Relaxed structures: VN

Films of VN with (11-20) faces were cut to different thicknesses. Each has the bulk's composition, and bare surfaces. The in-plane lattice was held at the bulk's, and all atoms relaxed.

The (11-20) surface of VN (P-6m2), 5.4 Å film, relaxed in PBEsol (VASP):
8
Lattice="2.6235 0 0 0 4.6978 0 0 0 17.0683" pbc="T T F"
N 0 0.692 6.605
V 1.312 4.032 6.611
V 1.312 1.556 7.837
N 0 3.115 7.817
V 1.312 3.905 9.232
N 0 0.767 9.251
V 1.312 1.683 10.457
N 0 3.041 10.463

The (11-20) surface of VN (P-6m2), 6.8 Å film, relaxed in PBEsol (VASP):
10
Lattice="2.6235 0 0 0 4.6978 0 0 0 18.4245" pbc="T T F"
N 0 0.686 6.605
V 1.312 4.026 6.607
V 1.312 1.56 7.842
N 0 3.117 7.836
N 0 0.794 9.212
V 1.312 3.918 9.212
V 1.312 1.56 10.583
N 0 3.117 10.589
N 0 0.686 11.82
V 1.312 4.026 11.818

The (11-20) surface of VN (P-6m2), 8.1 Å film, relaxed in PBEsol (VASP):
12
Lattice="2.6235 0 0 0 4.6978 0 0 0 19.7806" pbc="T T F"
N 0 0.686 6.601
V 1.312 4.025 6.602
V 1.312 1.556 7.839
N 0 3.116 7.839
N 0 0.79 9.223
V 1.312 3.921 9.214
V 1.312 1.572 10.567
N 0 3.139 10.557
N 0 0.767 11.942
V 1.312 3.905 11.942
V 1.312 1.676 13.179
N 0 3.035 13.18

The (11-20) surface of VN (P-6m2), 9.5 Å film, relaxed in PBEsol (VASP):
14
Lattice="2.6235 0 0 0 4.6978 0 0 0 21.1367" pbc="T T F"
N 0 0.685 6.603
V 1.312 4.023 6.603
V 1.312 1.556 7.84
N 0 3.117 7.838
N 0 0.788 9.224
V 1.312 3.917 9.213
V 1.312 1.576 10.568
N 0 3.137 10.568
N 0 0.788 11.913
V 1.312 3.917 11.924
V 1.312 1.556 13.297
N 0 3.117 13.298
N 0 0.685 14.534
V 1.312 4.023 14.534
